Relaxed structures: BeSe

A uniaxial stress strained BeSe along [110]. Positive strain is tensile. The atoms and the rest of the lattice relaxed, so that the only stress is the imposed one.

BeSe (F-43m), -2% uniaxial strain along [110], relaxed in PBEsol (VASP):
{"group": "Imm2", "cell": {"a": 3.558, "b": 3.633, "c": 5.175}, "sites": [["Be", "2a", 0, 0, 0.0013], ["Se", "2b", 0, 0.5, 0.2487]]}

BeSe (F-43m), -2% uniaxial strain along [110], relaxed in LDA (GPAW):
{"group": "Imm2", "cell": {"a": 3.527, "b": 3.601, "c": 5.13}, "sites": [["Be", "2a", 0, 0, 0.9987], ["Se", "2b", 0, 0.5, 0.7513]]}

BeSe (F-43m), -2% uniaxial strain along [110], relaxed in MS2 (GPAW):
{"group": "Imm2", "cell": {"a": 3.567, "b": 3.641, "c": 5.185}, "sites": [["Be", "2a", 0, 0, 0.9989], ["Se", "2b", 0, 0.5, 0.7511]]}

BeSe (F-43m), -1% uniaxial strain along [110], relaxed in PBEsol (VASP):
{"group": "Imm2", "cell": {"a": 3.594, "b": 3.632, "c": 5.155}, "sites": [["Be", "2a", 0, 0, 0.9994], ["Se", "2b", 0, 0.5, 0.7506]]}

BeSe (F-43m), -1% uniaxial strain along [110], relaxed in LDA (GPAW):
{"group": "Imm2", "cell": {"a": 3.563, "b": 3.6, "c": 5.11}, "sites": [["Be", "2a", 0, 0, 0.9994], ["Se", "2b", 0, 0.5, 0.7506]]}

BeSe (F-43m), -1% uniaxial strain along [110], relaxed in MS2 (GPAW):
{"group": "Imm2", "cell": {"a": 3.603, "b": 3.64, "c": 5.166}, "sites": [["Be", "2a", 0, 0, 0.9994], ["Se", "2b", 0, 0.5, 0.7506]]}

BeSe (F-43m), +1% uniaxial strain along [110], relaxed in PBEsol (VASP):
{"group": "Imm2", "cell": {"a": 3.63, "b": 3.667, "c": 5.114}, "sites": [["Be", "2a", 0, 0, 0.9994], ["Se", "2b", 0, 0.5, 0.7506]]}

BeSe (F-43m), +1% uniaxial strain along [110], relaxed in LDA (GPAW):
{"group": "Imm2", "cell": {"a": 3.598, "b": 3.635, "c": 5.069}, "sites": [["Be", "2a", 0, 0, 0.9994], ["Se", "2b", 0, 0.5, 0.7506]]}

BeSe (F-43m), +1% uniaxial strain along [110], relaxed in MS2 (GPAW):
{"group": "Imm2", "cell": {"a": 3.639, "b": 3.676, "c": 5.127}, "sites": [["Be", "2a", 0, 0, 0.9995], ["Se", "2b", 0, 0.5, 0.7505]]}

BeSe (F-43m), +2% uniaxial strain along [110], relaxed in PBEsol (VASP):
{"group": "Imm2", "cell": {"a": 3.629, "b": 3.703, "c": 5.093}, "sites": [["Be", "2a", 0, 0, 0.0012], ["Se", "2b", 0, 0.5, 0.2488]]}

BeSe (F-43m), +2% uniaxial strain along [110], relaxed in LDA (GPAW):
{"group": "Imm2", "cell": {"a": 3.597, "b": 3.671, "c": 5.047}, "sites": [["Be", "2a", 0, 0, 0.9988], ["Se", "2b", 0, 0.5, 0.7512]]}

BeSe (F-43m), +2% uniaxial strain along [110], relaxed in MS2 (GPAW):
{"group": "Imm2", "cell": {"a": 3.638, "b": 3.712, "c": 5.107}, "sites": [["Be", "2a", 0, 0, 0.9989], ["Se", "2b", 0, 0.5, 0.7511]]}

BeSe (F-43m), +2% uniaxial strain along [110], other dimensions held, relaxed in PBEsol (VASP):
{"group": "Imm2", "cell": {"a": 3.631, "b": 3.703, "c": 5.135}, "sites": [["Be", "2a", 0, 0, 0.9989], ["Se", "2b", 0, 0.5, 0.7511]]}

BeSe (F-43m), +2% uniaxial strain along [110], other dimensions held, relaxed in LDA (GPAW):
{"group": "Imm2", "cell": {"a": 3.599, "b": 3.671, "c": 5.089}, "sites": [["Be", "2a", 0, 0, 0.9989], ["Se", "2b", 0, 0.5, 0.7511]]}

BeSe (F-43m), +2% uniaxial strain along [110], other dimensions held, relaxed in MS2 (GPAW):
{"group": "Imm2", "cell": {"a": 3.639, "b": 3.712, "c": 5.147}, "sites": [["Be", "2a", 0, 0, 0.999], ["Se", "2b", 0, 0.5, 0.751]]}
